Relaxed structures: AgC4P3

In AgC4P3, every Ag atom was replaced by Cu or Au. Each began in the structure of AgC4P3, and the atoms and the lattice relaxed within its symmetry.

CuC4P3 (Ima2), relaxed in rev-vdW-DF2 (VASP):
{"group": "Ima2", "cell": {"a": 8.034, "b": 10.893, "c": 6.498}, "sites": [["C", "4b", 0.25, 0.0475, 0.4327], ["C", "4b", 0.25, 0.1052, 0.6258], ["C", "8c", 0.1001, 0.1429, 0.7141], ["Cu", "4b", 0.25, 0.6705, 0.5749], ["P", "4b", 0.25, 0.0273, 0.1911], ["P", "8c", 0.063, 0.709, 0.2954]]}

AuC4P3 (Ima2), unstable to distortion according to a learned potential, relaxed in rev-vdW-DF2 (VASP):
{"group": "Ima2", "cell": {"a": 7.991, "b": 10.975, "c": 6.888}, "sites": [["Au", "4b", 0.25, 0.6556, 0.563], ["C", "4b", 0.25, 0.0498, 0.4368], ["C", "4b", 0.25, 0.1003, 0.6231], ["C", "8c", 0.1005, 0.1368, 0.7119], ["P", "4b", 0.25, 0.0453, 0.206], ["P", "8c", 0.0497, 0.7153, 0.2955]]}

CuC4P3 (Ima2), held on the lattice of AgC4P3, relaxed in r2SCAN+D3(BJ) (VASP):
{"group": "Ima2", "cell": {"a": 8.254, "b": 11.445, "c": 6.763}, "sites": [["C", "4b", 0.25, 0.0468, 0.4484], ["C", "4b", 0.25, 0.1155, 0.6218], ["C", "8c", 0.103, 0.153, 0.7017], ["Cu", "4b", 0.25, 0.6795, 0.5792], ["P", "4b", 0.25, 0.0019, 0.2294], ["P", "8c", 0.0645, 0.7005, 0.2807]]}

CuC4P3 (Ima2), held on the lattice of AgC4P3, relaxed in rev-vdW-DF2 (VASP):
{"group": "Ima2", "cell": {"a": 8.203, "b": 11.477, "c": 6.779}, "sites": [["C", "4b", 0.25, 0.0468, 0.4459], ["C", "4b", 0.25, 0.113, 0.6219], ["C", "8c", 0.1021, 0.1506, 0.7034], ["Cu", "4b", 0.25, 0.6764, 0.5783], ["P", "4b", 0.25, 0.0083, 0.2217], ["P", "8c", 0.0645, 0.703, 0.2845]]}
